Relaxed structures: Ag2GaAlO4

Biaxial strain was applied to Ag2GaAlO4 in the (10-10) plane. Positive strain is tensile. The atoms and the rest of the lattice relaxed, so that the only stress is the imposed one.

Ag2GaAlO4 (P-6m2), -1.6% biaxial strain in the (10-10) plane, relaxed in PBE (VASP):
{"group": "Amm2", "cell": {"a": 24.492, "b": 2.929, "c": 5.207}, "sites": [["Ag", "2a", 0, 0, 0.3354], ["Ag", "2b", 0.5, 0, 0.3347], ["Ag", "4c", 0.2466, 0, 0.665], ["Al", "4c", 0.1233, 0, 0.9999], ["Ga", "4c", 0.3733, 0, 0.0001], ["O", "4c", 0.0853, 0, 0.3343], ["O", "4c", 0.1613, 0, 0.6656], ["O", "4c", 0.3316, 0, 0.6672], ["O", "4c", 0.4149, 0, 0.333]]}

Ag2GaAlO4 (P-6m2), -0.8% biaxial strain in the (10-10) plane, relaxed in PBE (VASP):
{"group": "Amm2", "cell": {"a": 24.691, "b": 2.952, "c": 5.18}, "sites": [["Ag", "2a", 0, 0, 0.3344], ["Ag", "2b", 0.5, 0, 0.3341], ["Ag", "4c", 0.2466, 0, 0.6658], ["Al", "4c", 0.1233, 0, 0], ["Ga", "4c", 0.3733, 0, 0], ["O", "4c", 0.0853, 0, 0.3338], ["O", "4c", 0.1613, 0, 0.6661], ["O", "4c", 0.3317, 0, 0.6669], ["O", "4c", 0.4149, 0, 0.3332]]}

Ag2GaAlO4 (P-6m2), +0.8% biaxial strain in the (10-10) plane, relaxed in PBE (VASP):
{"group": "Amm2", "cell": {"a": 25.089, "b": 3.0, "c": 5.131}, "sites": [["Ag", "2a", 0, 0, 0.6677], ["Ag", "2b", 0.5, 0, 0.6674], ["Ag", "4c", 0.2466, 0, 0.3324], ["Al", "4c", 0.1233, 0, 0], ["Ga", "4c", 0.3733, 0, 0], ["O", "4c", 0.0854, 0, 0.6672], ["O", "4c", 0.1612, 0, 0.3328], ["O", "4c", 0.3317, 0, 0.3334], ["O", "4c", 0.4149, 0, 0.6665]]}

Ag2GaAlO4 (P-6m2), +1.6% biaxial strain in the (10-10) plane, relaxed in PBE (VASP):
{"group": "Amm2", "cell": {"a": 25.288, "b": 3.024, "c": 5.108}, "sites": [["Ag", "2a", 0, 0, 0.6688], ["Ag", "2b", 0.5, 0, 0.668], ["Ag", "4c", 0.2466, 0, 0.3316], ["Al", "4c", 0.1233, 0, 0.0001], ["Ga", "4c", 0.3733, 0, 0.9999], ["O", "4c", 0.0854, 0, 0.6678], ["O", "4c", 0.1612, 0, 0.3323], ["O", "4c", 0.3318, 0, 0.3335], ["O", "4c", 0.4148, 0, 0.6664]]}

Ag2GaAlO4 (P-6m2), +1.6% biaxial strain in the (10-10) plane, other dimensions held, relaxed in PBE (VASP):
{"group": "Amm2", "cell": {"a": 25.288, "b": 3.024, "c": 5.155}, "sites": [["Ag", "2a", 0, 0, 0.6681], ["Ag", "2b", 0.5, 0, 0.6677], ["Ag", "4c", 0.2467, 0, 0.3321], ["Al", "4c", 0.1233, 0, 0], ["Ga", "4c", 0.3733, 0, 0], ["O", "4c", 0.0855, 0, 0.6675], ["O", "4c", 0.1611, 0, 0.3326], ["O", "4c", 0.3319, 0, 0.3333], ["O", "4c", 0.4147, 0, 0.6667]]}
